Relaxed structures: AgBr

In AgBr, every Ag atom was replaced by Na, Cu or Au. Each began in the structure of AgBr, and the atoms and the lattice relaxed within its symmetry.

AgBr (Fm-3m), relaxed in PBEsol (GPAW):
{"group": "Fm-3m", "cell": {"a": 5.682}, "sites": [["Ag", "4a", 0, 0, 0], ["Br", "4b", 0, 0, 0.5]]}

AgBr (Fm-3m), relaxed in r2SCAN (GPAW):
{"group": "Fm-3m", "cell": {"a": 5.795}, "sites": [["Ag", "4a", 0, 0, 0], ["Br", "4b", 0, 0, 0.5]]}

NaBr (Fm-3m), relaxed in optB88-vdW (SIESTA):
{"group": "Fm-3m", "cell": {"a": 5.977}, "sites": [["Br", "4b", 0, 0, 0.5], ["Na", "4a", 0, 0, 0]]}

CuBr (Fm-3m), unstable to distortion according to a learned potential, relaxed in PBEsol (GPAW):
{"group": "Fm-3m", "cell": {"a": 5.282}, "sites": [["Br", "4b", 0, 0, 0.5], ["Cu", "4a", 0, 0, 0]]}

CuBr (Fm-3m), unstable to distortion according to a learned potential, relaxed in LDA (Quantum ESPRESSO):
{"group": "Fm-3m", "cell": {"a": 5.184}, "sites": [["Br", "4b", 0, 0, 0.5], ["Cu", "4a", 0, 0, 0]]}

CuBr (Fm-3m), unstable to distortion according to a learned potential, relaxed in r2SCAN (GPAW):
{"group": "Fm-3m", "cell": {"a": 5.364}, "sites": [["Br", "4b", 0, 0, 0.5], ["Cu", "4a", 0, 0, 0]]}

CuBr (Fm-3m), unstable to distortion according to a learned potential, relaxed in optB88-vdW (SIESTA):
{"group": "Fm-3m", "cell": {"a": 5.441}, "sites": [["Br", "4b", 0, 0, 0.5], ["Cu", "4a", 0, 0, 0]]}

AuBr (Fm-3m), unstable to distortion according to a learned potential, relaxed in PBEsol (GPAW) (doubtful):
{"group": "Fm-3m", "cell": {"a": 5.658}, "sites": [["Au", "4a", 0, 0, 0], ["Br", "4b", 0, 0, 0.5]]}

AuBr (Fm-3m), unstable to distortion according to a learned potential, relaxed in LDA (Quantum ESPRESSO):
{"group": "Fm-3m", "cell": {"a": 5.563}, "sites": [["Au", "4a", 0, 0, 0], ["Br", "4b", 0, 0, 0.5]]}

AuBr (Fm-3m), unstable to distortion according to a learned potential, relaxed in r2SCAN (GPAW):
{"group": "Fm-3m", "cell": {"a": 5.768}, "sites": [["Au", "4a", 0, 0, 0], ["Br", "4b", 0, 0, 0.5]]}

AuBr (Fm-3m), unstable to distortion according to a learned potential, relaxed in optB88-vdW (SIESTA):
{"group": "Fm-3m", "cell": {"a": 5.827}, "sites": [["Au", "4a", 0, 0, 0], ["Br", "4b", 0, 0, 0.5]]}

NaBr (Fm-3m), held on the lattice of AgBr, relaxed in PBEsol (GPAW):
{"group": "Fm-3m", "cell": {"a": 5.682}, "sites": [["Br", "4b", 0, 0, 0.5], ["Na", "4a", 0, 0, 0]]}

NaBr (Fm-3m), held on the lattice of AgBr, relaxed in LDA (Quantum ESPRESSO):
{"group": "Fm-3m", "cell": {"a": 5.587}, "sites": [["Br", "4b", 0, 0, 0.5], ["Na", "4a", 0, 0, 0]]}

NaBr (Fm-3m), held on the lattice of AgBr, relaxed in optB88-vdW (SIESTA):
{"group": "Fm-3m", "cell": {"a": 5.83}, "sites": [["Br", "4b", 0, 0, 0.5], ["Na", "4a", 0, 0, 0]]}
